Relaxed structures: WMoTe4

In a sheet of WMoTe4, every W atom was replaced by Ti, Nb, Ta or Re. Each began in the structure of WMoTe4, and the atoms and the in-plane lattice relaxed within its symmetry.

A sheet of TiMoTe4, relaxed in PBE (VASP):
6
Lattice="3.3599 0 0 0 6.5736 0 0 0 17.1181" pbc="T T F"
Te 0 4.744 6.464
Te 1.68 1.373 7.017
Ti 1.68 3.907 8.505
Mo 0 6.378 8.631
Te 0 2.284 10.102
Te 1.68 5.64 10.641

A sheet of NbMoTe4, relaxed in PBE (VASP):
6
Lattice="3.357 0 0 0 6.5749 0 0 0 17.182" pbc="T T F"
Te 0 4.76 6.436
Te 1.678 1.378 7.065
Nb 1.678 3.945 8.509
Mo 0 6.346 8.671
Te 0 2.266 10.17
Te 1.678 5.635 10.703

A sheet of TaMoTe4, relaxed in PBE (VASP):
6
Lattice="3.3653 0 0 0 6.5485 0 0 0 17.182" pbc="T T F"
Te 0 4.725 6.429
Te 1.683 1.374 7.065
Ta 1.683 3.936 8.513
Mo 0 6.317 8.669
Te 0 2.264 10.165
Te 1.683 5.616 10.711

A sheet of ReMoTe4, unstable to distortion according to a learned potential, relaxed in PBE (VASP):
6
Lattice="3.4414 0 0 0 6.3787 0 0 0 17.1394" pbc="T T F"
Te 0 4.52 6.552
Te 1.721 1.395 7.085
Re 1.721 3.794 8.507
Mo 0 6.185 8.639
Te 0 2.262 10.041
Te 1.721 5.448 10.6

A sheet of TiMoTe4, held on the lattice of WMoTe4, relaxed in PBE (VASP):
6
Lattice="3.4865 0 0 0 6.3386 0 0 0 17.1551" pbc="T T F"
Te 0 4.46 6.741
Te 1.743 1.299 6.753
Mo 0 0.212 8.576
Ti 1.743 3.381 8.576
Te 0 2.302 10.411
Te 1.743 5.464 10.4
